Relaxed structures: LaRh3

In LaRh3, one Rh atom in 27 (site 3 of 3) was replaced by Ir or Pt. All runs used one cell of 36 atoms, in which the atoms and the lattice relaxed.

LaRh3 (C2/m), relaxed in r2SCAN:
{"group": "C2/m", "cell": {"a": 9.223, "b": 5.312, "c": 9.366, "beta": 108.96}, "sites": [["La", "2a", 0, 0, 0], ["La", "4i", 0.138, 0, 0.4147], ["Rh", "2d", 0, 0.5, 0.5], ["Rh", "4i", 0.0783, 0.5, 0.2401], ["Rh", "4i", 0.1708, 0.5, 0.0027], ["Rh", "8j", 0.1692, 0.2512, 0.7566]]}

LaRh3 (C2/m), relaxed in PBEsol:
{"group": "C2/m", "cell": {"a": 9.145, "b": 5.267, "c": 9.283, "beta": 108.96}, "sites": [["La", "2a", 0, 0, 0], ["La", "4i", 0.1386, 0, 0.4164], ["Rh", "2d", 0, 0.5, 0.5], ["Rh", "4i", 0.0785, 0.5, 0.2403], ["Rh", "4i", 0.171, 0.5, 0.002], ["Rh", "8j", 0.1691, 0.2509, 0.7558]]}

LaRh3 (C2/m), relaxed in r2SCAN+D3(BJ)-ATM:
{"group": "C2/m", "cell": {"a": 9.197, "b": 5.297, "c": 9.34, "beta": 108.96}, "sites": [["La", "2a", 0, 0, 0], ["La", "4i", 0.1382, 0, 0.4151], ["Rh", "2d", 0, 0.5, 0.5], ["Rh", "4i", 0.0785, 0.5, 0.2404], ["Rh", "4i", 0.1707, 0.5, 0.0027], ["Rh", "8j", 0.1691, 0.2511, 0.7564]]}

LaRh3 (C2/m), relaxed in HSE06:
{"group": "C2/m", "cell": {"a": 9.179, "b": 5.296, "c": 9.34, "beta": 109.14}, "sites": [["La", "2a", 0, 0, 0], ["La", "4i", 0.138, 0, 0.4135], ["Rh", "2d", 0, 0.5, 0.5], ["Rh", "4i", 0.0799, 0.5, 0.2419], ["Rh", "4i", 0.1686, 0.5, 0.0037], ["Rh", "8j", 0.1684, 0.2516, 0.7571]]}

Ir substituting for Rh (site 3 of 3) in LaRh3 (C2/m), 1 in 27, relaxed in r2SCAN:
36
Lattice="0.0105 9.2106 -0.0118 7.9797 -4.5962 -0.0014 -2.6553 -1.5268 -8.8532" pbc="T T T"
Rh -0.031 -0.016 -8.833
Rh 5.316 0.021 -8.841
Rh 2.665 4.597 -8.836
Rh 4.006 -3.813 -6.725
Rh 0.009 -1.531 -6.691
Rh 5.333 -1.525 -6.715
Rh -1.326 0.782 -6.693
Rh 1.351 0.785 -6.739
Rh 3.998 0.787 -6.711
Rh 2.673 3.077 -6.707
Rh -1.305 5.387 -6.731
Rh 1.34 5.389 -6.711
La 2.662 -1.521 -5.185
La 0.005 3.073 -5.192
La 5.33 3.091 -5.195
Rh 5.293 -3.036 -4.426
Rh 2.666 1.542 -4.436
Rh 0.01 6.145 -4.435
La -0.004 0.006 -3.668
La 5.329 0.02 -3.689
La 2.66 4.605 -3.692
Rh 2.678 0.002 -2.168
Rh 1.347 2.305 -2.164
Rh 6.66 2.294 -2.167
Rh 0.007 4.609 -2.153
Rh 5.314 4.618 -2.168
Ir 4.001 -2.305 -2.121
Rh 6.637 -2.291 -2.13
Rh 3.988 2.299 -2.13
Rh 1.346 6.893 -2.149
Rh 2.667 -1.504 -0.022
La 5.329 0.008 -0.007
Rh 0.032 3.064 -0.029
Rh 5.362 3.098 -0.037
La 2.667 4.605 -0.011
La 0.01 9.209 -0.013

Ir substituting for Rh (site 3 of 3) in LaRh3 (C2/m), 1 in 27, relaxed in PBEsol:
36
Lattice="0.0075 9.1358 -0.0113 7.9153 -4.5614 0.0029 -2.6379 -1.5139 -8.7746" pbc="T T T"
Rh -0.028 -0.013 -8.759
Rh 5.273 0.017 -8.764
Rh 2.645 4.557 -8.761
Rh 3.968 -3.785 -6.653
Rh 1.333 0.777 -6.668
Rh -1.303 5.342 -6.661
Rh 0.004 -1.517 -6.626
Rh 5.284 -1.512 -6.645
Rh -1.319 0.775 -6.631
Rh 3.96 0.779 -6.646
Rh 2.645 3.052 -6.638
Rh 1.324 5.345 -6.649
La 2.636 -1.51 -5.122
La 0.001 3.049 -5.13
La 5.282 3.064 -5.13
Rh 5.249 -3.014 -4.383
Rh 2.641 1.528 -4.394
Rh 0.006 6.095 -4.395
La 5.284 0.018 -3.668
La 2.636 4.566 -3.672
La -0.005 0.006 -3.65
Rh 2.656 0.001 -2.152
Rh 5.271 4.576 -2.152
Ir 3.968 -2.286 -2.103
Rh 6.586 -2.274 -2.117
Rh 1.334 2.286 -2.146
Rh 3.955 2.28 -2.117
Rh 6.604 2.275 -2.146
Rh 0.006 4.57 -2.14
Rh 1.333 6.837 -2.137
Rh 2.637 -1.493 -0.013
La 5.284 0.006 -0.004
Rh 0.024 3.041 -0.022
Rh 5.309 3.071 -0.027
La 2.644 4.567 -0.009
La 0.007 9.134 -0.013

Ir substituting for Rh (site 3 of 3) in LaRh3 (C2/m), 1 in 27, relaxed in r2SCAN+D3(BJ)-ATM:
36
Lattice="0.0046 9.1878 -0.0076 7.9595 -4.5899 0.0051 -2.6561 -1.5253 -8.832" pbc="T T T"
Rh -0.027 -0.015 -8.808
Rh 5.304 0.018 -8.811
Rh 2.657 4.584 -8.807
Rh 3.985 -3.811 -6.693
Rh 0 -1.531 -6.674
Rh 5.308 -1.528 -6.691
Rh -1.333 0.777 -6.68
Rh 1.335 0.778 -6.708
Rh 3.975 0.779 -6.691
Rh 2.653 3.063 -6.684
Rh -1.316 5.37 -6.701
Rh 1.323 5.371 -6.692
La 2.648 -1.522 -5.165
La -0.004 3.063 -5.172
La 5.306 3.077 -5.17
Rh 5.276 -3.035 -4.41
Rh 2.653 1.534 -4.42
Rh 0.001 6.128 -4.42
La -0.007 0.005 -3.662
La 5.311 0.016 -3.677
La 2.647 4.59 -3.68
Rh 2.67 0.001 -2.158
Rh 1.343 2.298 -2.151
Rh 5.297 4.603 -2.154
Ir 3.992 -2.302 -2.109
Rh 6.621 -2.289 -2.128
Rh 3.977 2.291 -2.129
Rh 6.64 2.284 -2.149
Rh 0.005 4.597 -2.145
Rh 1.339 6.876 -2.148
Rh 2.647 -1.507 -0.019
La 0 -0.001 -0.002
La 5.313 0.005 -0.001
Rh 0.017 3.053 -0.027
Rh 5.331 3.083 -0.029
La 2.657 4.591 -0.006

Ir substituting for Rh (site 3 of 3) in LaRh3 (C2/m), 1 in 27, relaxed in HSE06:
36
Lattice="0.0023 9.1776 -0.0034 7.9491 -4.5868 0.01 -2.6598 -1.527 -8.8274" pbc="T T T"
Rh -0.02 -0.016 -8.794
Rh -2.648 4.595 -8.803
Rh 2.642 4.588 -8.786
Rh 3.971 -3.813 -6.68
Rh -0.01 -1.539 -6.674
Rh 5.293 -1.535 -6.675
Rh -1.343 0.772 -6.68
Rh 1.322 0.771 -6.691
Rh 3.958 0.775 -6.69
Rh 2.639 3.053 -6.679
Rh -1.325 5.36 -6.692
Rh 1.309 5.36 -6.672
La 2.637 -1.522 -5.173
La -0.011 3.057 -5.181
La 5.289 3.07 -5.174
Rh 5.26 -3.033 -4.402
Rh 2.644 1.532 -4.413
Rh -0.011 6.123 -4.412
La 5.3 0.014 -3.657
La 2.639 4.586 -3.659
La -0.01 0.004 -3.643
Rh 2.67 -0.001 -2.157
Rh 1.343 6.87 -2.151
Ir 3.996 -2.303 -2.097
Rh 6.611 -2.288 -2.121
Rh 1.346 2.297 -2.143
Rh 3.975 2.287 -2.132
Rh 6.633 2.274 -2.134
Rh 0.007 4.593 -2.146
Rh 5.289 4.601 -2.136
Rh 2.646 -1.517 -0.027
La 5.307 0.006 0.002
Rh 0.005 3.053 -0.034
Rh 5.307 3.073 -0.032
La 2.651 4.583 -0.003
La 0.003 9.175 -0.005

Pt substituting for Rh (site 3 of 3) in LaRh3 (C2/m), 1 in 27, relaxed in r2SCAN:
36
Lattice="-0.0122 9.2114 -0.0104 7.9973 -4.6163 0.0229 -2.6813 -1.5217 -8.8665" pbc="T T T"
La -2.677 -1.523 -8.865
La 2.637 -1.538 -8.85
Rh 0.01 0.018 -8.833
Rh 5.303 -0.03 -8.821
Rh 2.693 4.571 -8.833
Rh 3.989 -3.831 -6.692
Rh -0.016 -1.526 -6.705
Rh 5.306 -1.536 -6.681
Rh -1.359 0.791 -6.733
Rh 1.317 0.779 -6.698
Rh 3.962 0.774 -6.712
Rh 2.645 3.067 -6.695
Rh -1.359 5.388 -6.725
Rh 1.3 5.387 -6.745
La 2.656 -1.541 -5.171
La -0.019 3.078 -5.196
La 5.318 3.073 -5.185
Rh 5.345 -3.086 -4.416
Rh 2.653 1.535 -4.423
Rh -0.013 6.145 -4.445
La 0 0.003 -3.679
La 5.332 0.015 -3.674
La 2.643 4.583 -3.689
Rh -0.011 4.614 -2.168
Rh 5.337 4.59 -2.163
Pt 3.991 -2.306 -2.149
Rh 6.677 -2.321 -2.142
Rh 2.641 0.021 -2.142
Rh 1.334 2.301 -2.126
Rh 3.984 2.298 -2.148
Rh 6.659 2.289 -2.121
Rh 1.289 6.912 -2.148
Rh 2.634 -1.514 -0.008
Rh 7.975 -1.515 0
Rh 5.297 3.07 -0.011
La 2.659 4.614 0

Pt substituting for Rh (site 3 of 3) in LaRh3 (C2/m), 1 in 27, relaxed in PBEsol:
36
Lattice="-0.0084 9.1343 -0.0138 7.931 -4.5744 0.017 -2.6521 -1.5068 -8.7823" pbc="T T T"
La -2.649 -1.507 -8.779
La 2.626 -1.518 -8.771
Rh 0.009 0.011 -8.759
Rh 5.266 -0.023 -8.752
La -0.014 3.066 -8.785
Rh 2.668 4.538 -8.762
Rh -1.338 0.785 -6.664
Rh -1.336 5.346 -6.661
Rh 1.3 5.344 -6.678
Rh 3.963 -3.794 -6.633
Rh -0.009 -1.509 -6.633
Rh 5.272 -1.516 -6.618
Rh 1.314 0.777 -6.639
Rh 3.941 0.773 -6.648
Rh 2.632 3.049 -6.63
La 2.638 -1.523 -5.114
La -0.012 3.054 -5.133
La 5.28 3.051 -5.127
Rh 5.302 -3.054 -4.381
Rh 2.636 1.526 -4.386
Rh -0.006 6.094 -4.406
La 0.002 0.004 -3.66
La 5.291 0.015 -3.659
La 2.628 4.55 -3.673
Rh -0.008 4.573 -2.157
Rh 5.295 4.552 -2.156
Pt 3.959 -2.285 -2.137
Rh 6.622 -2.299 -2.128
Rh 2.62 0.018 -2.135
Rh 1.324 2.283 -2.116
Rh 3.954 2.279 -2.132
Rh 6.605 2.273 -2.116
Rh 1.284 6.853 -2.134
Rh 2.62 -1.497 -0.004
Rh 7.915 -1.498 -0.002
Rh 5.266 3.053 -0.012

Pt substituting for Rh (site 3 of 3) in LaRh3 (C2/m), 1 in 27, relaxed in r2SCAN+D3(BJ)-ATM:
36
Lattice="-0.0103 9.1867 -0.0095 7.9742 -4.6022 0.0196 -2.6711 -1.5191 -8.8406" pbc="T T T"
La -2.667 -1.52 -8.838
La 2.633 -1.534 -8.826
Rh 0.011 0.017 -8.809
Rh 5.289 -0.029 -8.799
Rh 2.684 4.56 -8.808
Rh 3.98 -3.821 -6.675
Rh -0.013 -1.522 -6.684
Rh 5.295 -1.531 -6.662
Rh -1.351 0.787 -6.711
Rh 1.317 0.776 -6.678
Rh 3.955 0.772 -6.691
Rh 2.641 3.059 -6.675
Rh -1.351 5.373 -6.704
Rh 1.301 5.371 -6.722
La 2.65 -1.537 -5.155
La -0.016 3.069 -5.177
La 5.305 3.066 -5.168
Rh 5.332 -3.077 -4.406
Rh 2.647 1.53 -4.411
Rh -0.01 6.128 -4.432
La 0.001 0.003 -3.672
La 5.319 0.015 -3.669
La 2.637 4.571 -3.682
Rh -0.01 4.601 -2.164
Rh 5.324 4.578 -2.159
Pt 3.979 -2.299 -2.148
Rh 6.658 -2.314 -2.138
Rh 2.633 0.021 -2.138
Rh 1.331 2.295 -2.123
Rh 3.974 2.292 -2.144
Rh 6.64 2.285 -2.12
Rh 1.287 6.893 -2.142
Rh 2.63 -1.511 -0.008
Rh 7.956 -1.508 -0.003
Rh 5.287 3.061 -0.012
La 2.652 4.601 0

Pt substituting for Rh (site 3 of 3) in LaRh3 (C2/m), 1 in 27, relaxed in HSE06:
36
Lattice="0.0006 9.1797 -0.0009 7.9531 -4.5893 0.0044 -2.6556 -1.5293 -8.834" pbc="T T T"
La 2.64 -1.54 -8.825
Rh 0 0.017 -8.794
Rh 5.269 -0.011 -8.793
Rh 2.683 4.557 -8.797
Rh 3.976 -3.821 -6.686
Rh -0.004 -1.532 -6.686
Rh 5.292 -1.534 -6.679
Rh -1.337 0.775 -6.689
Rh 1.327 0.768 -6.686
Rh 3.958 0.766 -6.673
Rh 2.647 3.048 -6.68
Rh -1.332 5.358 -6.703
Rh 1.316 5.36 -6.707
La 2.651 -1.539 -5.169
La -0.008 3.061 -5.186
La 5.305 3.065 -5.184
Rh 5.323 -3.071 -4.415
Rh 2.649 1.531 -4.41
Rh 0.005 6.117 -4.424
La 0.006 0.002 -3.657
La 5.314 0.021 -3.659
La 2.643 4.567 -3.665
Pt 3.969 -2.291 -2.166
Rh 5.321 4.58 -2.162
Rh 6.646 -2.303 -2.143
Rh 2.629 0.029 -2.135
Rh 1.332 2.294 -2.136
Rh 3.969 2.296 -2.134
Rh 6.634 2.294 -2.143
Rh -0.003 4.601 -2.147
Rh 1.292 6.889 -2.132
Rh 2.639 -1.513 -0.019
La 0.004 0 0
Rh 0.006 3.074 -0.027
Rh 5.305 3.052 -0.024
La 2.652 4.601 0
